Hg3SnS4 (Pm-3m)

This crystal was derived from Pb3SnS4 (Pmn21) by rearranging the Sn and Pb atoms into a pattern of space group Pm-3m, then replacing Pb by Hg.

The geometry is from PBEsol (VASP, 450 eV cutoff) under symmetry constraints. Values from the machine-learned potential PET-MAD-S 1.6 and r2SCAN (GPAW) follow a separate relaxation.

Computing times, on virtual CPUs of a shared Intel Xeon server
Method | k-points | One run
PBEsol (VASP) | 7×7×7 | not given
TASK (VASP) | 7×7×7 | not given
r2SCAN (GPAW) | 7×7×7 | 5.2 min on 8 CPUs
HSE06 (VASP) | 4×4×4 | not given
PET-MAD-S 1.6 | n/a | under 1 s on 1 CPU
One run is the wall time to compute the 8-atom cell from scratch, at fixed geometry with those k-points, plus any analysis of its bands, orbitals and charges, which differs between methods.

A machine-learned potential finds that this structure, once disturbed, distorts and gains at least 70 meV per atom. The formation energy's elemental references include the S8 molecule. The density of states is a broadened average over interpolated bands, and can be 20% or more from the value at the Fermi level itself.

The crystal is cubic (Pm-3m). Its primitive cell in POSCAR format:
Hg3SnS4
1.0
0 5.5182 0
0 0 5.5182
5.5186 0 0
S Sn Hg
4 1 3
Direct
0.2242 0.4911 0
0.7242 0.9911 0
0.7242 0.4911 0.5
0.2242 0.9911 0.5
0.7242 0.4911 0
0.2242 0.9911 0
0.2242 0.4911 0.5
0.7242 0.9911 0.5

Formation energy (eV/atom): PBEsol gives −0.185, PET-MAD-S 1.6 gives −0.198, r2SCAN gives −0.228
Volume per atom (Å³): PBEsol gives 21.01, PET-MAD-S 1.6 gives 21.74, r2SCAN gives 21.77
Bulk modulus (GPa): PBEsol gives 77, PET-MAD-S 1.6 gives 69, r2SCAN gives 74
Density of states at E_F (states/eV per atom): PBEsol gives 0.19, r2SCAN gives 0.17

It has no band gap in PBEsol, and the states at the Fermi level are mainly S p and Hg s. In GPAW, PBEsol gives a formation energy of −0.226 eV/atom. Local-orbital LDA in the program SIESTA disagrees on the formation energy, giving −0.585 eV/atom.

At 0 K, PBEsol finds no imaginary vibration at the zone centre, though PET-MAD-S 1.6 finds it unstable, with imaginary vibration at the zone centre (down to 36i cm⁻¹).